Relaxed structures: VMo3

Films of VMo3 with (010) faces were cut to different thicknesses. Each has the bulk's composition, and bare surfaces. Indices refer to the conventional cell of the ordered crystal (Immm). On the cubic axes of the simpler crystal in which V and Mo aren't told apart, (010) is of the type {110}. The in-plane lattice was held at the bulk's, and all atoms relaxed.

VMo3 (Immm), relaxed in PBEsol:
{"group": "Immm", "cell": {"a": 3.089, "b": 4.363, "c": 8.727}, "sites": [["Mo", "2c", 0, 0, 0.5], ["Mo", "4j", 0, 0.5, 0.2504], ["V", "2a", 0, 0, 0]]}

VMo3 (Immm), relaxed in r2SCAN+SOC:
{"group": "Immm", "cell": {"a": 3.11, "b": 4.393, "c": 8.786}, "sites": [["Mo", "2c", 0, 0, 0.5], ["Mo", "4j", 0, 0.5, 0.2502], ["V", "2a", 0, 0, 0]]}

The (010) surface of VMo3 (Immm), 4.4 Å film, relaxed in r2SCAN:
8
Lattice="8.7859 0 0 0 3.1099 0 0 0 15.1827" pbc="T T F"
Mo 2.227 0 6.582
Mo 6.558 0 6.582
Mo 0 1.555 6.556
V 4.393 1.555 6.703
V 0 0 8.48
Mo 4.393 0 8.627
Mo 2.165 1.555 8.601
Mo 6.62 1.555 8.601

The (010) surface of VMo3 (Immm), 4.4 Å film, relaxed in PBEsol:
8
Lattice="8.7268 0 0 0 3.0889 0 0 0 15.1827" pbc="T T F"
Mo 2.211 0 6.586
Mo 6.516 0 6.586
Mo 0 1.544 6.566
V 4.363 1.544 6.696
V 0 0 8.487
Mo 4.363 0 8.616
Mo 2.153 1.544 8.596
Mo 6.574 1.544 8.596

The (010) surface of VMo3 (Immm), 4.4 Å film, relaxed in r2SCAN+SOC:
8
Lattice="8.7863 0 0 0 3.1101 0 0 0 15.1827" pbc="T T F"
Mo 2.228 0 6.581
Mo 6.559 0 6.581
Mo 0 1.555 6.556
V 4.393 1.555 6.702
V 0 0 8.481
Mo 4.393 0 8.627
Mo 2.165 1.555 8.602
Mo 6.621 1.555 8.602

The (010) surface of VMo3 (Immm), 6.5 Å film, relaxed in r2SCAN:
12
Lattice="8.7859 0 0 0 3.1099 0 0 0 17.3654" pbc="T T F"
Mo 2.186 0 6.525
Mo 6.6 0 6.525
Mo 0 1.555 6.563
V 4.393 1.555 6.627
V 0 0 8.683
Mo 4.393 0 8.683
Mo 2.168 1.555 8.683
Mo 6.618 1.555 8.683
V 4.393 1.555 10.738
Mo 2.186 0 10.841
Mo 6.6 0 10.841
Mo 0 1.555 10.802

The (010) surface of VMo3 (Immm), 6.5 Å film, relaxed in PBEsol:
12
Lattice="8.7268 0 0 0 3.0889 0 0 0 17.3654" pbc="T T F"
Mo 2.174 0 6.543
Mo 6.553 0 6.543
Mo 0 1.544 6.574
V 4.363 1.544 6.642
V 0 0 8.683
Mo 4.363 0 8.683
Mo 2.152 1.544 8.683
Mo 6.574 1.544 8.683
V 4.363 1.544 10.724
Mo 2.174 0 10.822
Mo 6.553 0 10.822
Mo 0 1.544 10.792

The (010) surface of VMo3 (Immm), 6.5 Å film, relaxed in r2SCAN+SOC:
12
Lattice="8.7863 0 0 0 3.1101 0 0 0 17.3654" pbc="T T F"
Mo 2.187 0 6.524
Mo 6.6 0 6.524
Mo 0 1.555 6.563
V 4.393 1.555 6.627
V 0 0 8.683
Mo 4.393 0 8.683
Mo 2.168 1.555 8.683
Mo 6.618 1.555 8.683
V 4.393 1.555 10.738
Mo 2.187 0 10.842
Mo 6.6 0 10.842
Mo 0 1.555 10.802

The (010) surface of VMo3 (Immm), 8.7 Å film, relaxed in r2SCAN:
16
Lattice="8.7859 0 0 0 3.1099 0 0 0 19.5481" pbc="T T F"
Mo 2.198 0 6.541
Mo 6.587 0 6.541
Mo 0 1.555 6.564
V 4.393 1.555 6.614
V 0 0 8.67
Mo 4.393 0 8.687
Mo 2.183 1.555 8.667
Mo 6.603 1.555 8.667
Mo 2.21 0 10.881
Mo 6.576 0 10.881
Mo 0 1.555 10.862
V 4.393 1.555 10.878
V 0 0 12.934
Mo 4.393 0 12.984
Mo 2.195 1.555 13.007
Mo 6.591 1.555 13.007

The (010) surface of VMo3 (Immm), 8.7 Å film, relaxed in PBEsol:
16
Lattice="8.7268 0 0 0 3.0889 0 0 0 19.5481" pbc="T T F"
Mo 2.187 0 6.562
Mo 6.539 0 6.562
Mo 0 1.544 6.59
V 4.363 1.544 6.636
V 0 0 8.675
Mo 4.363 0 8.694
Mo 2.168 1.544 8.676
Mo 6.559 1.544 8.676
Mo 2.195 0 10.872
Mo 6.532 0 10.872
Mo 0 1.544 10.855
V 4.363 1.544 10.873
V 0 0 12.912
Mo 4.363 0 12.958
Mo 2.176 1.544 12.986
Mo 6.551 1.544 12.986

The (010) surface of VMo3 (Immm), 8.7 Å film, relaxed in r2SCAN+SOC:
16
Lattice="8.7863 0 0 0 3.1101 0 0 0 19.5481" pbc="T T F"
Mo 2.199 0 6.541
Mo 6.588 0 6.541
Mo 0 1.555 6.564
V 4.393 1.555 6.615
V 0 0 8.669
Mo 4.393 0 8.687
Mo 2.183 1.555 8.667
Mo 6.603 1.555 8.667
Mo 2.21 0 10.882
Mo 6.576 0 10.882
Mo 0 1.555 10.861
V 4.393 1.555 10.879
V 0 0 12.933
Mo 4.393 0 12.984
Mo 2.195 1.555 13.007
Mo 6.592 1.555 13.007

The (010) surface of VMo3 (Immm), 10.9 Å film, relaxed in r2SCAN:
20
Lattice="8.7859 0 0 0 3.1099 0 0 0 21.7307" pbc="T T F"
Mo 2.195 0 6.527
Mo 6.591 0 6.527
Mo 0 1.555 6.557
V 4.393 1.555 6.61
V 0 0 8.66
Mo 4.393 0 8.68
Mo 2.182 1.555 8.659
Mo 6.604 1.555 8.659
Mo 2.189 0 10.865
Mo 6.597 0 10.865
Mo 0 1.555 10.865
V 4.393 1.555 10.865
V 0 0 13.071
Mo 4.393 0 13.051
Mo 2.182 1.555 13.072
Mo 6.604 1.555 13.072
V 4.393 1.555 15.121
Mo 2.195 0 15.203
Mo 6.591 0 15.203
Mo 0 1.555 15.173

The (010) surface of VMo3 (Immm), 10.9 Å film, relaxed in PBEsol:
20
Lattice="8.7268 0 0 0 3.0889 0 0 0 21.7307" pbc="T T F"
Mo 2.183 0 6.555
Mo 6.543 0 6.555
Mo 0 1.544 6.59
V 4.363 1.544 6.639
V 0 0 8.674
Mo 4.363 0 8.694
Mo 2.166 1.544 8.674
Mo 6.561 1.544 8.674
Mo 2.177 0 10.865
Mo 6.55 0 10.865
Mo 0 1.544 10.865
V 4.363 1.544 10.865
Mo 4.363 0 13.037
V 0 0 13.057
Mo 2.166 1.544 13.057
Mo 6.561 1.544 13.057
Mo 0 1.544 15.141
V 4.363 1.544 15.092
Mo 2.183 0 15.175
Mo 6.543 0 15.175

The (010) surface of VMo3 (Immm), 10.9 Å film, relaxed in r2SCAN+SOC:
20
Lattice="8.7863 0 0 0 3.1101 0 0 0 21.7307" pbc="T T F"
Mo 2.196 0 6.526
Mo 6.59 0 6.526
Mo 0 1.555 6.557
V 4.393 1.555 6.609
V 0 0 8.66
Mo 4.393 0 8.68
Mo 2.182 1.555 8.659
Mo 6.604 1.555 8.659
Mo 2.189 0 10.865
Mo 6.597 0 10.865
Mo 0 1.555 10.865
V 4.393 1.555 10.865
V 0 0 13.071
Mo 4.393 0 13.051
Mo 2.182 1.555 13.072
Mo 6.604 1.555 13.072
V 4.393 1.555 15.121
Mo 2.196 0 15.205
Mo 6.59 0 15.205
Mo 0 1.555 15.174
